Relaxed structures: Ta4V2Si5

In Ta4V2Si5, one Si atom in 20 (next to 3 Si, 5 Ta and 2 V) was replaced by Ge, As or Sb. All runs used one cell of 44 atoms, in which the atoms and the lattice relaxed.

Ta4V2Si5 (C2/c), relaxed in r2SCAN:
{"group": "C2/c", "cell": {"a": 9.264, "b": 16.356, "c": 4.957, "beta": 122.34}, "sites": [["Si", "4e", 0, 0.0001, 0.75], ["Si", "8f", 0.0837, 0.4329, 0.5838], ["Si", "8f", 0.2057, 0.2177, 0.7057], ["Ta", "8f", 0.1125, 0.1435, 0.1126], ["Ta", "8f", 0.2461, 0.4354, 0.2462], ["V", "4e", 0, 0.3089, 0.75], ["V", "4e", 0, 0.309, 0.25]]}

Ta4V2Si5 (C2/c), relaxed in PBEsol:
{"group": "C2/c", "cell": {"a": 9.225, "b": 16.32, "c": 4.942, "beta": 122.39}, "sites": [["Si", "4e", 0, 0.0001, 0.75], ["Si", "8f", 0.0849, 0.4324, 0.5849], ["Si", "8f", 0.2057, 0.2177, 0.7056], ["Ta", "8f", 0.1118, 0.1437, 0.1119], ["Ta", "8f", 0.2458, 0.4352, 0.2459], ["V", "4e", 0, 0.3088, 0.75], ["V", "4e", 0, 0.3088, 0.25]]}

Ta4V2Si5 (C2/c), relaxed in HSE06:
{"group": "C2/c", "cell": {"a": 9.253, "b": 16.316, "c": 4.948, "beta": 122.31}, "sites": [["Si", "4e", 0, 0.0001, 0.75], ["Si", "8f", 0.0839, 0.4329, 0.584], ["Si", "8f", 0.205, 0.2181, 0.7049], ["Ta", "8f", 0.112, 0.1435, 0.1123], ["Ta", "8f", 0.2461, 0.4351, 0.2463], ["V", "4e", 0, 0.3092, 0.75], ["V", "4e", 0, 0.3093, 0.25]]}

Ta4V2Si5 (C2/c), relaxed in HSE12s:
{"group": "C2/c", "cell": {"a": 9.247, "b": 16.28, "c": 4.94, "beta": 122.28}, "sites": [["Si", "4e", 0, 0.0001, 0.75], ["Si", "8f", 0.0838, 0.4331, 0.5839], ["Si", "8f", 0.2047, 0.2184, 0.7047], ["Ta", "8f", 0.112, 0.1432, 0.1122], ["Ta", "8f", 0.2458, 0.435, 0.246], ["V", "4e", 0, 0.3094, 0.75], ["V", "4e", 0, 0.3094, 0.25]]}

Ge substituting for Si (next to 3 Si, 5 Ta and 2 V) in Ta4V2Si5 (C2/c), 1 in 20, relaxed in r2SCAN:
44
Lattice="7.832 -0.0032 -4.963 7.8326 -0.0033 4.9638 -3.9129 -8.1883 -2.4819" pbc="T T T"
Si 7.175 -7.093 -4.989
Ta 4.801 -5.843 -4.959
Si 6.221 -3.577 -4.968
Ta 1.937 -7.133 -4.943
V 7.818 -5.046 -3.731
V 3.92 -3.133 -3.721
Si 7.826 -0.006 -3.722
Ta -1.928 -7.131 -2.482
Si 0.658 -7.09 -2.483
Ta 5.905 -7.139 -2.483
Ge 8.525 -7.077 -2.479
Ta 3.041 -5.84 -2.481
Ta 10.906 -5.827 -2.483
Si 5.525 -4.628 -2.48
Si 1.613 -3.566 -2.481
Si 9.442 -3.57 -2.483
Ta 6.95 -2.36 -2.484
Si 4.573 -1.101 -2.476
Ta 9.82 -1.063 -2.482
V 0.006 -5.058 -1.241
V 7.816 -5.042 -1.23
V 3.915 -3.13 -1.242
V 11.755 -3.139 -1.241
Si 7.835 -0.007 -1.238
Ta 1.938 -7.134 -0.019
Si 7.176 -7.091 0.026
Ta 4.802 -5.84 -0.002
Si 2.307 -4.624 0.004
Si 10.141 -4.629 -0.003
Si 6.215 -3.565 0.006
Ta 8.7 -2.363 0.002
Ta 0.878 -2.349 0
Si 3.26 -1.1 0.001
Ta 5.843 -1.058 0.002
Si 11.069 -1.129 0
Ta 13.675 -1.09 0.001
V 7.837 -5.059 1.24
V 3.918 -3.132 1.242
Si 7.836 -0.003 1.24
Si 5.541 -4.623 2.479
Ta 6.953 -2.353 2.483
Si 4.572 -1.1 2.477
Ta 9.821 -1.062 2.482
Si 7.828 -0.006 3.722

Ge substituting for Si (next to 3 Si, 5 Ta and 2 V) in Ta4V2Si5 (C2/c), 1 in 20, relaxed in PBEsol:
44
Lattice="7.7954 -0.0029 -4.9468 7.7958 -0.0029 4.9474 -3.8949 -8.1696 -2.4736" pbc="T T T"
Si 7.132 -7.068 -4.969
Si 6.192 -3.568 -4.951
Ta 1.925 -7.113 -4.927
Ta 4.772 -5.826 -4.943
V 7.782 -5.032 -3.718
V 3.901 -3.128 -3.709
Si 7.79 -0.006 -3.71
Ta -1.917 -7.111 -2.474
Si 0.664 -7.065 -2.475
Ta 5.881 -7.118 -2.474
Ge 8.493 -7.052 -2.471
Ta 3.032 -5.823 -2.473
Ta 10.859 -5.811 -2.475
Si 5.5 -4.617 -2.472
Si 1.605 -3.558 -2.473
Si 9.398 -3.561 -2.475
Ta 6.923 -2.357 -2.476
Si 4.56 -1.106 -2.469
Ta 9.776 -1.064 -2.474
V 0.006 -5.044 -1.237
V 7.78 -5.027 -1.227
V 3.896 -3.125 -1.238
V 11.699 -3.134 -1.238
Si 7.799 -0.007 -1.234
Ta 1.926 -7.113 -0.018
Si 7.133 -7.066 0.023
Ta 4.773 -5.823 -0.003
Si 2.296 -4.613 0.004
Si 10.093 -4.618 -0.002
Si 6.185 -3.557 0.006
Ta 8.654 -2.359 0.002
Ta 0.868 -2.347 0
Si 3.235 -1.106 0.001
Ta 5.813 -1.059 0.001
Si 11.009 -1.133 0
Ta 13.608 -1.089 0
V 7.8 -5.044 1.236
V 3.899 -3.128 1.238
Si 7.8 -0.003 1.235
Si 5.515 -4.612 2.471
Ta 6.926 -2.35 2.475
Si 4.559 -1.106 2.47
Ta 9.778 -1.063 2.473
Si 7.791 -0.005 3.71

Ge substituting for Si (next to 3 Si, 5 Ta and 2 V) in Ta4V2Si5 (C2/c), 1 in 20, relaxed in HSE06:
44
Lattice="7.8247 -0.0037 -4.9529 7.8257 -0.0037 4.9545 -3.909 -8.1682 -2.4773" pbc="T T T"
Si 7.168 -7.075 -4.975
Si 6.222 -3.576 -4.958
Ta 1.936 -7.111 -4.933
Ta 4.793 -5.829 -4.949
V 7.812 -5.039 -3.723
V 3.917 -3.119 -3.715
Si 7.819 -0.006 -3.715
Ta -1.927 -7.109 -2.477
Si 0.659 -7.072 -2.478
Ta 5.898 -7.116 -2.478
Ge 8.515 -7.064 -2.474
Ta 3.041 -5.827 -2.476
Ta 10.895 -5.813 -2.479
Si 5.515 -4.611 -2.474
Si 1.606 -3.564 -2.476
Si 9.429 -3.567 -2.478
Ta 6.947 -2.356 -2.479
Si 4.57 -1.098 -2.472
Ta 9.81 -1.065 -2.477
V 0.006 -5.052 -1.238
V 7.81 -5.034 -1.227
V 3.912 -3.117 -1.239
V 11.746 -3.127 -1.237
Si 7.828 -0.008 -1.235
Ta 1.937 -7.111 -0.018
Si 7.169 -7.074 0.023
Ta 4.795 -5.826 -0.001
Si 2.312 -4.606 0.004
Si 10.138 -4.612 -0.002
Si 6.215 -3.563 0.006
Ta 8.689 -2.358 0.003
Ta 0.873 -2.342 0
Si 3.256 -1.098 0.001
Ta 5.838 -1.06 0.003
Si 11.058 -1.126 0
Ta 13.664 -1.095 0.001
V 7.83 -5.053 1.236
V 3.915 -3.12 1.24
Si 7.829 -0.003 1.238
Si 5.53 -4.606 2.474
Ta 6.95 -2.347 2.478
Si 4.569 -1.098 2.473
Ta 9.812 -1.066 2.477
Si 7.821 -0.006 3.716

As substituting for Si (next to 3 Si, 5 Ta and 2 V) in Ta4V2Si5 (C2/c), 1 in 20, relaxed in r2SCAN:
44
Lattice="7.826 0.0071 -4.9654 7.8264 0.0071 4.966 -3.9206 -8.198 -2.4829" pbc="T T T"
Ta 1.922 -7.14 -4.956
Si 7.152 -7.088 -5.031
Ta 4.792 -5.834 -4.959
Si 6.214 -3.559 -4.969
Si 3.911 -8.189 -3.718
V 7.81 -5.042 -3.735
V 3.913 -3.136 -3.721
Si 7.82 0.001 -3.724
Ta -1.939 -7.138 -2.483
Si 0.647 -7.093 -2.483
Ta 5.918 -7.139 -2.483
As 8.541 -7.037 -2.482
Ta 3.028 -5.842 -2.481
Ta 10.913 -5.782 -2.486
Si 5.517 -4.629 -2.478
Si 1.608 -3.567 -2.48
Si 9.425 -3.55 -2.486
Ta 6.936 -2.359 -2.489
Si 4.566 -1.1 -2.464
Ta 9.811 -1.047 -2.474
Si 3.913 -8.185 -1.246
V 0.004 -5.059 -1.239
V 7.81 -5.04 -1.228
V 3.909 -3.127 -1.243
V 11.74 -3.131 -1.245
Ta 1.924 -7.138 -0.009
Ta 4.79 -5.836 -0.005
Si 2.303 -4.621 -0.001
Si 10.135 -4.624 0.001
Si 6.201 -3.561 0.003
Ta 8.669 -2.38 0.002
Ta 0.874 -2.344 -0.001
Si 11.01 -1.16 0.001
Si 3.257 -1.097 -0.001
Ta 13.64 -1.051 -0.001
Ta 5.839 -1.049 0.003
Si 7.153 -7.09 0.067
V 7.83 -5.05 1.238
V 3.911 -3.128 1.244
Si 5.543 -4.614 2.478
Ta 6.944 -2.344 2.488
Si 4.564 -1.098 2.464
Ta 9.812 -1.05 2.475
Si 7.822 0.002 3.724

As substituting for Si (next to 3 Si, 5 Ta and 2 V) in Ta4V2Si5 (C2/c), 1 in 20, relaxed in PBEsol:
44
Lattice="7.7893 0.0074 -4.9483 7.7897 0.0075 4.9489 -3.9026 -8.1791 -2.4745" pbc="T T T"
Si 7.111 -7.063 -5.006
Si 6.184 -3.551 -4.951
Ta 1.91 -7.119 -4.941
Ta 4.763 -5.818 -4.942
Si 3.892 -8.169 -3.706
V 7.776 -5.028 -3.722
V 3.894 -3.132 -3.708
Si 7.784 0.001 -3.711
Ta -1.928 -7.118 -2.474
Si 0.653 -7.068 -2.474
Ta 5.893 -7.118 -2.474
As 8.504 -7.016 -2.474
Ta 3.018 -5.826 -2.473
Ta 10.861 -5.769 -2.476
Si 5.491 -4.618 -2.47
Si 1.6 -3.558 -2.472
Si 9.38 -3.542 -2.477
Ta 6.908 -2.355 -2.48
Si 4.553 -1.105 -2.459
Ta 9.768 -1.048 -2.466
Si 3.893 -8.166 -1.242
V 0.004 -5.044 -1.235
V 7.775 -5.026 -1.225
V 3.891 -3.122 -1.239
V 11.685 -3.126 -1.241
Ta 1.911 -7.116 -0.007
Ta 4.761 -5.819 -0.005
Si 2.293 -4.611 -0.001
Si 10.086 -4.612 0.002
Si 6.171 -3.553 0.003
Ta 8.625 -2.374 0.001
Ta 0.865 -2.342 0
Si 10.956 -1.161 0.001
Si 3.232 -1.102 -0.001
Ta 5.809 -1.05 0.003
Ta 13.574 -1.05 -0.001
Si 7.111 -7.064 0.058
V 7.793 -5.036 1.234
V 3.892 -3.123 1.239
Si 5.515 -4.603 2.47
Ta 6.917 -2.341 2.479
Si 4.553 -1.104 2.459
Ta 9.768 -1.051 2.466
Si 7.786 0.003 3.711

As substituting for Si (next to 3 Si, 5 Ta and 2 V) in Ta4V2Si5 (C2/c), 1 in 20, relaxed in HSE06:
44
Lattice="7.8197 0.0071 -4.955 7.82 0.0068 4.9555 -3.9173 -8.1758 -2.4775" pbc="T T T"
Si 7.145 -7.067 -5.015
Ta 4.783 -5.815 -4.951
Si 6.217 -3.557 -4.957
Ta 1.919 -7.116 -4.949
Si 3.906 -8.167 -3.711
V 7.806 -5.035 -3.724
V 3.911 -3.119 -3.715
Si 7.813 0.003 -3.717
Ta -1.938 -7.115 -2.477
Si 0.648 -7.074 -2.476
Ta 5.912 -7.114 -2.479
As 8.527 -7.027 -2.477
Ta 3.029 -5.826 -2.475
Ta 10.9 -5.767 -2.482
Si 5.506 -4.611 -2.472
Si 1.601 -3.565 -2.475
Si 9.413 -3.545 -2.481
Ta 6.935 -2.357 -2.484
Si 4.564 -1.096 -2.459
Ta 9.803 -1.047 -2.469
Si 3.909 -8.163 -1.242
V 0.004 -5.051 -1.234
V 7.806 -5.031 -1.226
V 3.908 -3.113 -1.242
V 11.732 -3.115 -1.24
Ta 1.922 -7.114 -0.005
Ta 4.782 -5.821 -0.002
Si 2.308 -4.601 -0.001
Si 10.134 -4.605 0.002
Si 6.201 -3.559 0.002
Ta 8.658 -2.378 0.003
Ta 0.868 -2.337 -0.001
Si 11.001 -1.153 0.002
Si 3.253 -1.094 -0.002
Ta 13.632 -1.053 -0.002
Ta 5.835 -1.05 0.004
Si 7.147 -7.07 0.061
V 7.824 -5.043 1.233
V 3.909 -3.114 1.242
Si 5.532 -4.595 2.472
Ta 6.943 -2.337 2.482
Si 4.561 -1.094 2.46
Ta 9.804 -1.053 2.469
Si 7.816 0.003 3.716

Sb substituting for Si (next to 3 Si, 5 Ta and 2 V) in Ta4V2Si5 (C2/c), 1 in 20, relaxed in r2SCAN:
44
Lattice="7.8564 -0.0081 -4.9787 7.8565 -0.009 4.9789 -3.9194 -8.228 -2.4887" pbc="T T T"
Si 7.197 -7.125 -5.045
Ta 4.821 -5.888 -4.966
Si 6.236 -3.634 -5.001
Ta 1.96 -7.175 -4.92
V 7.828 -5.025 -3.764
V 3.931 -3.159 -3.729
Si 7.841 -0.017 -3.735
Ta -1.937 -7.163 -2.488
Ta 5.894 -7.191 -2.49
Si 0.664 -7.128 -2.493
Sb 8.603 -7.111 -2.482
Ta 3.054 -5.866 -2.485
Ta 11.037 -5.767 -2.494
Si 5.539 -4.661 -2.484
Si 1.622 -3.58 -2.484
Si 9.471 -3.573 -2.496
Ta 6.972 -2.39 -2.492
Si 4.591 -1.118 -2.472
Ta 9.85 -1.068 -2.489
V 0.022 -5.084 -1.251
V 11.803 -3.174 -1.251
V 7.816 -5.013 -1.207
V 3.922 -3.145 -1.245
Si 7.857 -0.03 -1.242
Ta 1.962 -7.173 -0.055
Ta 4.825 -5.868 -0.01
Si 10.181 -4.664 -0.003
Si 2.325 -4.648 0.005
Si 6.217 -3.579 0.02
Ta 0.878 -2.363 -0.001
Ta 8.697 -2.4 0.003
Si 11.05 -1.195 -0.002
Ta 13.726 -1.197 0
Si 3.264 -1.106 0.001
Ta 5.854 -1.067 0.002
Si 7.194 -7.123 0.069
V 7.868 -5.083 1.246
V 3.937 -3.15 1.245
Si 7.86 -0.022 1.245
Si 5.595 -4.639 2.483
Ta 6.982 -2.376 2.491
Si 4.589 -1.113 2.474
Ta 9.853 -1.073 2.489
Si 7.845 -0.013 3.734

Sb substituting for Si (next to 3 Si, 5 Ta and 2 V) in Ta4V2Si5 (C2/c), 1 in 20, relaxed in PBEsol:
44
Lattice="7.8197 -0.0074 -4.9618 7.8198 -0.008 4.9619 -3.9019 -8.2082 -2.4804" pbc="T T T"
Si 7.153 -7.098 -5.024
Si 6.205 -3.626 -4.984
Ta 1.948 -7.153 -4.903
Ta 4.791 -5.871 -4.949
V 7.793 -5.01 -3.751
V 3.911 -3.154 -3.715
Si 7.804 -0.016 -3.722
Ta 5.869 -7.168 -2.482
Ta -1.927 -7.141 -2.479
Si 0.669 -7.102 -2.485
Sb 8.568 -7.087 -2.474
Ta 3.044 -5.849 -2.477
Ta 10.989 -5.755 -2.485
Si 5.514 -4.649 -2.476
Si 1.614 -3.57 -2.476
Si 9.427 -3.565 -2.487
Ta 6.944 -2.386 -2.484
Si 4.579 -1.123 -2.466
Ta 9.807 -1.068 -2.48
V 0.023 -5.069 -1.247
V 7.78 -4.998 -1.204
V 11.746 -3.168 -1.247
V 3.903 -3.14 -1.241
Si 7.82 -0.03 -1.238
Ta 1.95 -7.151 -0.055
Ta 4.796 -5.85 -0.011
Si 10.133 -4.651 -0.003
Si 2.314 -4.636 0.005
Si 6.188 -3.569 0.02
Ta 0.868 -2.36 -0.001
Ta 8.652 -2.395 0.002
Si 10.994 -1.196 -0.002
Ta 13.661 -1.194 0
Si 3.239 -1.111 0.001
Ta 5.824 -1.067 0.002
Si 7.15 -7.096 0.065
V 7.832 -5.067 1.242
V 3.918 -3.144 1.24
Si 7.823 -0.022 1.24
Si 5.57 -4.627 2.474
Ta 6.955 -2.37 2.483
Si 4.576 -1.119 2.468
Ta 9.809 -1.072 2.48
Si 7.807 -0.011 3.721

Sb substituting for Si (next to 3 Si, 5 Ta and 2 V) in Ta4V2Si5 (C2/c), 1 in 20, relaxed in HSE06:
44
Lattice="7.8476 -0.008 -4.9686 7.8477 -0.0099 4.9687 -3.9145 -8.2075 -2.4828" pbc="T T T"
Si 7.189 -7.106 -5.031
Ta 4.814 -5.872 -4.956
Si 6.239 -3.633 -4.989
Ta 1.958 -7.154 -4.911
V 7.822 -5.019 -3.753
V 3.93 -3.143 -3.724
Si 7.83 -0.015 -3.729
Ta 5.888 -7.168 -2.485
Ta -1.936 -7.141 -2.482
Si 0.665 -7.112 -2.487
Sb 8.595 -7.098 -2.477
Ta 3.054 -5.852 -2.479
Ta 11.021 -5.742 -2.49
Si 5.528 -4.643 -2.477
Si 1.615 -3.578 -2.478
Si 9.455 -3.567 -2.492
Ta 6.968 -2.388 -2.487
Si 4.587 -1.115 -2.467
Ta 9.839 -1.07 -2.485
V 0.021 -5.078 -1.246
V 7.811 -5.006 -1.204
V 11.798 -3.16 -1.245
V 3.918 -3.131 -1.243
Si 7.847 -0.029 -1.239
Ta 1.961 -7.152 -0.052
Ta 4.817 -5.855 -0.008
Si 2.328 -4.629 0.005
Si 10.178 -4.647 -0.002
Si 6.215 -3.579 0.018
Ta 0.869 -2.355 -0.001
Ta 8.679 -2.399 0.002
Si 11.033 -1.192 -0.001
Ta 13.707 -1.203 -0.001
Si 3.258 -1.103 0
Ta 5.848 -1.07 0.003
Si 7.185 -7.105 0.066
V 7.859 -5.076 1.243
V 3.937 -3.137 1.243
Si 7.852 -0.022 1.243
Si 5.585 -4.624 2.477
Ta 6.979 -2.372 2.486
Si 4.584 -1.11 2.469
Ta 9.841 -1.078 2.484
Si 7.834 -0.012 3.727

Sb substituting for Si (next to 3 Si, 5 Ta and 2 V) in Ta4V2Si5 (C2/c), 1 in 20, relaxed in HSE12s:
44
Lattice="7.8439 -0.0074 -4.96 7.8439 -0.0097 4.9601 -3.913 -8.1911 -2.4781" pbc="T T T"
Si 7.185 -7.093 -5.022
Si 6.24 -3.631 -4.98
Ta 1.954 -7.137 -4.902
Ta 4.81 -5.866 -4.948
V 7.819 -5.011 -3.746
V 3.93 -3.134 -3.719
Si 7.825 -0.014 -3.724
Ta 5.887 -7.152 -2.481
Ta -1.935 -7.125 -2.477
Si 0.662 -7.099 -2.482
Sb 8.59 -7.086 -2.472
Ta 3.053 -5.846 -2.474
Ta 11.013 -5.728 -2.486
Si 5.522 -4.629 -2.47
Si 1.611 -3.575 -2.473
Si 9.447 -3.56 -2.488
Ta 6.966 -2.379 -2.483
Si 4.584 -1.11 -2.462
Ta 9.836 -1.068 -2.48
V 0.022 -5.069 -1.243
V 7.808 -4.997 -1.201
V 11.797 -3.151 -1.242
V 3.915 -3.123 -1.241
Si 7.843 -0.029 -1.237
Ta 1.958 -7.134 -0.052
Ta 4.813 -5.85 -0.008
Si 2.329 -4.615 0.004
Si 10.176 -4.635 -0.001
Si 6.212 -3.575 0.017
Ta 8.675 -2.394 0.002
Ta 0.869 -2.344 -0.001
Si 11.027 -1.187 -0.001
Ta 13.695 -1.205 -0.001
Si 3.258 -1.098 0
Ta 5.843 -1.07 0.003
Si 7.182 -7.092 0.067
V 7.856 -5.067 1.239
V 3.936 -3.129 1.242
Si 7.848 -0.022 1.241
Si 5.58 -4.611 2.472
Ta 6.977 -2.362 2.482
Si 4.581 -1.104 2.464
Ta 9.839 -1.078 2.48
Si 7.829 -0.012 3.721
